Relaxed structures: Fe3Pt3PdNi5

A uniaxial stress strained Fe3Pt3PdNi5 along [100]. Positive strain is tensile. Indices refer to the conventional cell of the ordered crystal (Pm). The atoms and the rest of the lattice relaxed, so that the only stress is the imposed one.

Fe3Pt3PdNi5 (Pm), +0.5% uniaxial strain along [100], spin-polarized, relaxed in PBE (VASP):
{"group": "Pm", "cell": {"a": 5.3, "b": 3.7, "c": 8.333, "beta": 108.3}, "sites": [["Fe", "1a", 0.329, 0, 0.6674], ["Fe", "1a", 0.6816, 0, 0.3276], ["Fe", "1a", 0.9991, 0, 0.0064], ["Ni", "1a", 0.1493, 0, 0.3315], ["Ni", "1a", 0.5004, 0, 0.0027], ["Ni", "1b", 0.1735, 0.5, 0.8342], ["Ni", "1b", 0.8325, 0.5, 0.1715], ["Ni", "1b", 0.9967, 0.5, 0.4908], ["Pd", "1b", 0.3276, 0.5, 0.1608], ["Pt", "1a", 0.8548, 0, 0.6663], ["Pt", "1b", 0.4876, 0.5, 0.4951], ["Pt", "1b", 0.6678, 0.5, 0.8457]]}

Fe3Pt3PdNi5 (Pm), +1% uniaxial strain along [100], spin-polarized, relaxed in PBE (VASP):
{"group": "Pm", "cell": {"a": 5.326, "b": 3.689, "c": 8.336, "beta": 108.4}, "sites": [["Fe", "1a", 0.3282, 0, 0.6673], ["Fe", "1a", 0.6822, 0, 0.3277], ["Fe", "1a", 0.999, 0, 0.0063], ["Ni", "1a", 0.1487, 0, 0.3314], ["Ni", "1a", 0.5006, 0, 0.0028], ["Ni", "1b", 0.174, 0.5, 0.8343], ["Ni", "1b", 0.8324, 0.5, 0.1714], ["Ni", "1b", 0.9971, 0.5, 0.4908], ["Pd", "1b", 0.3276, 0.5, 0.1609], ["Pt", "1a", 0.8551, 0, 0.6663], ["Pt", "1b", 0.4874, 0.5, 0.4952], ["Pt", "1b", 0.6675, 0.5, 0.8455]]}

Fe3Pt3PdNi5 (Pm), +1.5% uniaxial strain along [100], spin-polarized, relaxed in PBE (VASP):
{"group": "Pm", "cell": {"a": 5.353, "b": 3.678, "c": 8.339, "beta": 108.5}, "sites": [["Fe", "1a", 0.3274, 0, 0.6672], ["Fe", "1a", 0.6827, 0, 0.3278], ["Fe", "1a", 0.999, 0, 0.0062], ["Ni", "1a", 0.1481, 0, 0.3313], ["Ni", "1a", 0.5009, 0, 0.0029], ["Ni", "1b", 0.1746, 0.5, 0.8344], ["Ni", "1b", 0.8323, 0.5, 0.1712], ["Ni", "1b", 0.9976, 0.5, 0.4909], ["Pd", "1b", 0.3276, 0.5, 0.161], ["Pt", "1a", 0.8555, 0, 0.6663], ["Pt", "1b", 0.4872, 0.5, 0.4953], ["Pt", "1b", 0.6671, 0.5, 0.8453]]}

Fe3Pt3PdNi5 (Pm), +1.5% uniaxial strain along [100], other dimensions held, spin-polarized, relaxed in PBE (VASP):
{"group": "Pm", "cell": {"a": 5.353, "b": 3.711, "c": 8.342, "beta": 108.46}, "sites": [["Fe", "1a", 0.3282, 0, 0.6673], ["Fe", "1a", 0.6823, 0, 0.3278], ["Fe", "1a", 0.9986, 0, 0.0063], ["Ni", "1a", 0.1487, 0, 0.3317], ["Ni", "1a", 0.501, 0, 0.0026], ["Ni", "1b", 0.174, 0.5, 0.8335], ["Ni", "1b", 0.8324, 0.5, 0.1716], ["Ni", "1b", 0.9973, 0.5, 0.4913], ["Pd", "1b", 0.3273, 0.5, 0.1606], ["Pt", "1a", 0.8551, 0, 0.6663], ["Pt", "1b", 0.4874, 0.5, 0.4954], ["Pt", "1b", 0.6677, 0.5, 0.8455]]}
